Relaxed structures: WCr2BiO8

One point defect at a time was put into WCr2BiO8: O vacancy (next to 2 Cr); Cr vacancy; W-on-Cr antisite. The perfect cell has 24 atoms. Its lattice was held, and the atoms relaxed.

WCr2BiO8 (Cmmm), spin-polarized, relaxed in PBEsol:
{"group": "Cmmm", "cell": {"a": 6.511, "b": 6.626, "c": 6.314}, "sites": [["Bi", "2a", 0, 0, 0], ["Cr", "4l", 0, 0.5, 0.2512], ["O", "4i", 0, 0.3329, 0], ["O", "4j", 0, 0.2979, 0.5], ["O", "8o", 0.2083, 0, 0.2871], ["W", "2d", 0, 0, 0.5]]}

A neutral O vacancy (next to 2 Cr) in WCr2BiO8 (Cmmm), 24-atom cell, spin-polarized, relaxed in PBEsol:
{"group": "Imm2", "cell": {"a": 6.511, "b": 12.628, "c": 6.626}, "sites": [["Bi", "2a", 0, 0, 0.8941], ["Bi", "2b", 0, 0.5, 0.0106], ["Cr", "4d", 0, 0.1475, 0.5013], ["Cr", "4d", 0, 0.3793, 0.519], ["O", "2a", 0, 0, 0.5366], ["O", "2b", 0, 0.5, 0.3444], ["O", "2b", 0, 0.5, 0.6882], ["O", "4d", 0, 0.2496, 0.7115], ["O", "4d", 0, 0.2602, 0.3058], ["O", "8e", 0.1995, 0.1323, 0.0194], ["O", "8e", 0.2067, 0.3503, 0.0016], ["W", "4d", 0, 0.2457, 0.017]]}

A neutral Cr vacancy in WCr2BiO8 (Cmmm), 24-atom cell, spin-polarized, relaxed in PBEsol:
23
Lattice="0 6.5108 0 -6.6256 0 0 3.3128 -3.2554 6.3142" pbc="T T T"
Bi -3.313 3.255 0.025
O -5.533 3.255 0.051
O -1.093 3.255 0.051
Cr 0 3.255 1.632
O -3.313 1.923 1.804
O -3.313 4.588 1.804
O 0 1.341 1.864
O 0 5.17 1.864
W -3.313 3.255 3.035
O -1.311 3.255 3.069
O 1.311 3.255 3.069
W 0 0 3.188
O -1.838 0 3.616
O 1.838 0 3.616
O -3.313 -1.9 4.53
O 0 -1.48 4.5
O 0 1.48 4.5
O -3.313 1.9 4.53
Cr -3.313 0 4.747
Cr 0 3.255 4.735
O -1.198 3.255 5.845
O 1.198 3.255 5.845
Bi -3.313 3.255 6.264

A neutral W-on-Cr antisite in WCr2BiO8 (Cmmm), 24-atom cell, spin-polarized, relaxed in PBEsol:
24
Lattice="0 6.5108 0 -6.6256 0 0 3.3128 -3.2554 6.3142" pbc="T T T"
O -4.435 0.022 0.032
O -2.212 0.032 0.032
Bi -0.01 6.426 0.042
W -3.323 0.008 1.614
Cr -0.008 3.247 1.589
O -0.007 1.336 1.782
O -3.326 1.902 1.834
O -3.323 4.617 1.828
O -0.004 5.139 1.84
O -4.675 0.001 3.047
O -1.966 0 3.039
W -0.008 0.011 3.159
W -3.322 3.264 3.242
O -1.358 3.253 3.158
O 1.34 3.251 3.162
O -3.322 -1.896 4.535
O -0.011 -1.343 4.491
O -0.009 1.351 4.498
O -3.318 1.865 4.48
Cr -0.01 3.262 4.632
Cr -3.321 -0.007 4.782
O -2.197 0.036 6.305
Bi -0.008 -0.015 6.289
O 2.182 0.047 6.305
